Relaxed structures: SnBiTe3

In SnBiTe3, every Bi atom was replaced by P or Sb. Each began in the structure of SnBiTe3, and the atoms and the lattice relaxed within its symmetry.

SnBiTe3 (R-3), relaxed in rev-vdW-DF2 (VASP):
{"group": "R-3", "cell": {"a": 7.537, "c": 21.676}, "sites": [["Bi", "6c", 0, 0, 0.166], ["Sn", "6c", 0, 0, 0.4362], ["Te", "18f", 0.005, 0.3625, 0.4033]]}

SnSbTe3 (R-3), relaxed in rev-vdW-DF2 (VASP):
{"group": "R-3", "cell": {"a": 7.448, "c": 21.468}, "sites": [["Sb", "6c", 0, 0, 0.1667], ["Sn", "6c", 0, 0, 0.4356], ["Te", "18f", 0.0062, 0.6371, 0.4042]]}

SnSbTe3 (R-3), held on the lattice of SnBiTe3, relaxed in rev-vdW-DF2 (VASP):
{"group": "R-3", "cell": {"a": 7.539, "c": 21.647}, "sites": [["Sb", "6c", 0, 0, 0.1673], ["Sn", "6c", 0, 0, 0.4361], ["Te", "18f", 0.005, 0.6389, 0.4058]]}
